Relaxed structures: Mg3Cd3Zn2O8

One point defect at a time was put into Mg3Cd3Zn2O8: Zn-on-Mg antisite (site 3 of 3); Cd vacancy (site 1 of 2); Mg-on-Cd antisite (site 2 of 2). The perfect cell has 32 atoms. Its lattice was held, and the atoms relaxed.

A neutral Zn-on-Mg antisite (site 3 of 3) in Mg3Cd3Zn2O8 (Amm2), 32-atom cell, relaxed in r2SCAN:
32
Lattice="6.2871 0 0 0 -6.3248 0 -3.1436 3.1624 -8.8486" pbc="T T T"
Cd -1.572 0 -6.574
Cd 1.572 0 -6.585
O 0.004 -1.733 -6.481
O 3.139 -1.733 -6.481
O 0.004 1.733 -6.481
O 3.139 1.733 -6.481
Zn -1.572 -3.162 -6.383
Mg 1.572 -3.162 -6.433
Zn 0.001 -4.731 -4.37
Zn 3.142 -4.731 -4.37
O 1.572 -3.162 -4.385
O 4.715 -3.162 -4.359
Zn 0.001 -1.594 -4.37
Zn 3.142 -1.594 -4.37
O 1.572 0 -4.351
O 4.715 0 -4.343
O -0.006 -4.733 -2.353
O 3.15 -4.733 -2.353
O -0.006 -1.591 -2.353
O 3.15 -1.591 -2.353
Mg 1.572 -3.162 -2.327
Mg 4.715 -3.162 -2.309
Mg 1.572 0 -2.321
Mg 4.715 0 -2.305
O 1.572 0 -0.244
O 1.572 -3.162 -0.143
O 4.715 -3.162 -0.14
O 4.715 0 -0.108
Cd 0.009 -4.768 -0.014
Cd 3.135 -4.768 -0.014
Cd 0.009 -1.556 -0.014
Cd 3.135 -1.556 -0.014

A neutral Zn-on-Mg antisite (site 3 of 3) in Mg3Cd3Zn2O8 (Amm2), 32-atom cell, relaxed in PBEsol:
32
Lattice="6.2824 0 0 0 -6.3168 0 -3.1412 3.1584 -8.8394" pbc="T T T"
Cd -1.571 0 -6.568
Cd 1.571 0 -6.58
O 0 -1.729 -6.476
O 3.142 -1.729 -6.476
O 0 1.729 -6.476
O 3.142 1.729 -6.476
Zn -1.571 -3.158 -6.384
Mg 1.571 -3.158 -6.446
Zn 0.001 -4.726 -4.369
Zn 3.14 -4.726 -4.369
O 1.571 -3.158 -4.385
O 4.712 -3.158 -4.359
Zn 0.001 -1.591 -4.369
Zn 3.14 -1.591 -4.369
O 1.571 0 -4.354
O 4.712 0 -4.342
O -0.007 -4.73 -2.349
O 3.149 -4.73 -2.349
Mg 1.571 -3.158 -2.325
Mg 4.712 -3.158 -2.306
O -0.007 -1.587 -2.349
O 3.149 -1.587 -2.349
Mg 1.571 0 -2.317
Mg 4.712 0 -2.297
O 1.571 0 -0.234
O 1.571 -3.158 -0.146
O 4.712 -3.158 -0.135
O 4.712 0 -0.078
Cd 0.01 -4.76 -0.01
Cd 3.131 -4.76 -0.01
Cd 0.01 -1.556 -0.01
Cd 3.131 -1.556 -0.01

A neutral Cd vacancy (site 1 of 2) in Mg3Cd3Zn2O8 (Amm2), 32-atom cell, spin-polarized, relaxed in r2SCAN:
31
Lattice="6.2871 0 0 0 -6.3248 0 -3.1436 3.1624 -8.8486" pbc="T T T"
Cd -1.53 -0.054 -6.644
Cd 1.53 -0.054 -6.644
Mg -1.551 -3.154 -6.478
Mg 1.551 -3.154 -6.478
O 3.144 -1.745 -6.478
O 0 1.727 -6.482
O 3.144 1.705 -6.452
O 0 -1.741 -6.324
Zn 0 -4.744 -4.387
Zn 3.144 -4.743 -4.418
O 1.585 -3.178 -4.373
O 4.703 -3.178 -4.373
Zn 0 -1.602 -4.354
Zn 3.144 -1.588 -4.385
O 1.579 0.007 -4.344
O 4.708 0.007 -4.344
O 3.144 -4.74 -2.423
O 0 -1.575 -2.393
O 0 -4.745 -2.347
Mg 1.618 -3.202 -2.295
Mg 4.669 -3.202 -2.295
O 3.144 -1.57 -2.348
Mg 1.616 0.054 -2.277
Mg 4.671 0.054 -2.277
O 1.515 -3.087 -0.16
O 4.773 -3.087 -0.16
Cd 0 -1.552 -0.051
O 1.518 -0.036 -0.069
O 4.769 -0.036 -0.069
Cd 0 -4.742 -0.024
Cd 3.144 -1.537 -0.022

A neutral Cd vacancy (site 1 of 2) in Mg3Cd3Zn2O8 (Amm2), 32-atom cell, spin-polarized, relaxed in PBEsol (doubtful):
31
Lattice="6.2824 0 0 0 -6.3168 0 -3.1412 3.1584 -8.8394" pbc="T T T"
Cd -1.527 -0.054 -6.641
Cd 1.527 -0.054 -6.641
Mg -1.547 -3.146 -6.497
Mg 1.547 -3.146 -6.497
O 3.141 -1.738 -6.472
O 0 1.723 -6.477
O 3.141 1.699 -6.437
O 0 -1.731 -6.311
Zn 0 -4.736 -4.389
Zn 3.141 -4.735 -4.417
O 1.581 -3.173 -4.374
O 4.701 -3.173 -4.374
Zn 3.141 -1.586 -4.387
Zn 0 -1.596 -4.349
O 1.575 0.004 -4.343
O 4.707 0.004 -4.343
O 3.141 -4.734 -2.436
O 0 -1.573 -2.385
O 0 -4.74 -2.344
Mg 1.616 -3.198 -2.291
Mg 4.667 -3.198 -2.291
O 3.141 -1.567 -2.345
Mg 1.615 0.054 -2.266
Mg 4.667 0.054 -2.266
O 1.529 -3.101 -0.152
O 4.754 -3.101 -0.152
Cd 0 -4.738 -0.026
Cd 0 -1.552 -0.042
Cd 3.141 -1.54 -0.025
O 1.534 -0.021 -0.044
O 4.748 -0.021 -0.044

A neutral Mg-on-Cd antisite (site 2 of 2) in Mg3Cd3Zn2O8 (Amm2), 32-atom cell, relaxed in r2SCAN:
32
Lattice="6.2871 0 0 0 -6.3248 0 -3.1436 3.1624 -8.8486" pbc="T T T"
O -1.572 -3.162 -8.693
O 1.572 0 -8.682
Cd -1.572 0 -6.591
Mg -1.572 -3.162 -6.506
O 0.073 -1.658 -6.476
O 3.07 -1.658 -6.476
Mg 1.572 0 -6.505
O 0.073 1.658 -6.476
O 3.07 1.658 -6.476
Mg 1.572 -3.162 -6.408
Zn 0.004 -4.739 -4.412
Zn 3.14 -4.739 -4.412
O -1.572 -3.162 -4.436
O 1.572 -3.162 -4.374
Zn 0.004 -1.585 -4.412
Zn 3.14 -1.585 -4.412
O 1.572 0 -4.437
O 4.715 0 -4.342
O 0.003 -4.74 -2.36
O 3.141 -4.74 -2.36
Mg 4.715 -3.162 -2.404
O 0.003 -1.585 -2.36
O 3.141 -1.585 -2.36
Mg 1.572 0 -2.401
Mg 1.572 -3.162 -2.334
Mg 4.715 0 -2.316
O 1.572 -3.162 -0.207
O 4.715 0 -0.211
Cd 3.153 -4.753 -0.009
Cd 6.277 -4.753 -0.009
Cd 3.153 -1.572 -0.009
Cd 6.277 -1.572 -0.009

A neutral Mg-on-Cd antisite (site 2 of 2) in Mg3Cd3Zn2O8 (Amm2), 32-atom cell, relaxed in PBEsol:
32
Lattice="6.2824 0 0 0 -6.3168 0 -3.1412 3.1584 -8.8394" pbc="T T T"
O -1.571 -3.158 -8.702
O 1.571 0 -8.692
Cd -1.571 0 -6.584
Mg -1.571 -3.158 -6.501
O 0.071 -1.653 -6.474
O 3.07 -1.653 -6.474
Mg 1.571 0 -6.501
O 0.071 1.653 -6.474
O 3.07 1.653 -6.474
Mg 1.571 -3.158 -6.423
Zn 0.004 -4.734 -4.407
Zn 3.138 -4.734 -4.407
O -1.571 -3.158 -4.429
O 1.571 -3.158 -4.376
Zn 0.004 -1.583 -4.407
Zn 3.138 -1.583 -4.407
O 1.571 0 -4.429
O 4.712 0 -4.341
O 0.002 -4.735 -2.354
O 3.14 -4.735 -2.354
Mg 4.712 -3.158 -2.386
O 0.002 -1.582 -2.354
O 3.14 -1.582 -2.354
Mg 1.571 0 -2.383
Mg 1.571 -3.158 -2.333
Mg 4.712 0 -2.308
O 1.571 -3.158 -0.204
O 4.712 0 -0.185
Cd 3.149 -4.745 -0.008
Cd 6.274 -4.745 -0.008
Cd 3.149 -1.572 -0.008
Cd 6.274 -1.572 -0.008
